Crystal record: VFePd3Ni3 (P-4m2)

VFePd3Ni3 was modelled from MnFePd3Ni3 (P-4m2; itself made from Ni3Fe by substitution) by replacing Mn by V.

We optimised the atoms and lattice with plane-wave PBEsol in VASP, keeping the symmetry. For comparison we relaxed it with the machine-learned potential SevenNet-l3i5.

Computing times, on virtual CPUs of a shared server
Method | k-points | One run
PBEsol (VASP) | 10×10×5 | 3 min on 4 CPUs
SevenNet-l3i5 | n/a | under 1 s on 1 CPU
One run is the wall time to compute the 8-atom cell from scratch, at fixed geometry with those k-points, plus any analysis of its bands, orbitals and charges, which differs between methods.

The density of states is a broadened average over interpolated bands, and can be 20% or more from the value at the Fermi level itself. The orbitals' densities at the program's own Fermi level add up to more than the PBEsol density of states. Two such values in three are over 10% too low, and some by half. The spins were started parallel, and another order may lie lower.

data_VFePd3Ni3
_symmetry_space_group_name_H-M 'P-4m2'
_symmetry_Int_Tables_number 115
_cell_length_a 3.676
_cell_length_b 3.676
_cell_length_c 7.357
_cell_angle_alpha 90
_cell_angle_beta 90
_cell_angle_gamma 90
loop_
_atom_site_label
_atom_site_fract_x
_atom_site_fract_y
_atom_site_fract_z
V1 0 0 0.5
Fe1 0 0 0
Ni1 0.5 0.5 0
Ni2 0.5 0 0.2425
Pd1 0 0.5 0.2413
Pd2 0.5 0.5 0.5

Property | PBEsol | SevenNet-l3i5
Formation energy (eV/atom) | −0.118 | −0.098
Spin moment per atom (μB) | 0.65 | n/a
Volume per atom (Å³) | 12.42 | 12.87
Bulk modulus (GPa) | n/a | 159
Density of states at E_F (states/eV per atom) | 0.75 | n/a

It has no band gap in PBEsol, and the states at the Fermi level are mainly Ni d and V d.

At 0 K, SevenNet-l3i5 finds it unstable, with imaginary vibration in a supercell of 32 atoms (down to 42i cm⁻¹).